Relaxed structures: Sc2GaN3

Biaxial strain was applied to Sc2GaN3 in the (001) plane. Positive strain is tensile. The atoms and the rest of the lattice relaxed, so that the only stress is the imposed one.

Sc2GaN3 (I4/mmm), -1% biaxial strain in the (001) plane, relaxed in r2SCAN (VASP):
{"group": "I4/mmm", "cell": {"a": 3.117, "c": 13.3}, "sites": [["Ga", "2a", 0, 0, 0], ["N", "2b", 0, 0, 0.5], ["N", "4e", 0, 0, 0.1634], ["Sc", "4e", 0, 0, 0.3372]]}

Sc2GaN3 (I4/mmm), +1% biaxial strain in the (001) plane, relaxed in r2SCAN (VASP):
{"group": "I4/mmm", "cell": {"a": 3.18, "c": 13.098}, "sites": [["Ga", "2a", 0, 0, 0], ["N", "2b", 0, 0, 0.5], ["N", "4e", 0, 0, 0.1627], ["Sc", "4e", 0, 0, 0.3374]]}

Sc2GaN3 (I4/mmm), +2% biaxial strain in the (001) plane, relaxed in r2SCAN (VASP):
{"group": "I4/mmm", "cell": {"a": 3.211, "c": 13.004}, "sites": [["Ga", "2a", 0, 0, 0], ["N", "2b", 0, 0, 0.5], ["N", "4e", 0, 0, 0.1623], ["Sc", "4e", 0, 0, 0.3374]]}

Sc2GaN3 (I4/mmm), +2% biaxial strain in the (001) plane, other dimensions held, relaxed in r2SCAN (VASP):
{"group": "I4/mmm", "cell": {"a": 3.211, "c": 13.196}, "sites": [["Ga", "2a", 0, 0, 0], ["N", "2b", 0, 0, 0.5], ["N", "4e", 0, 0, 0.1624], ["Sc", "4e", 0, 0, 0.3378]]}
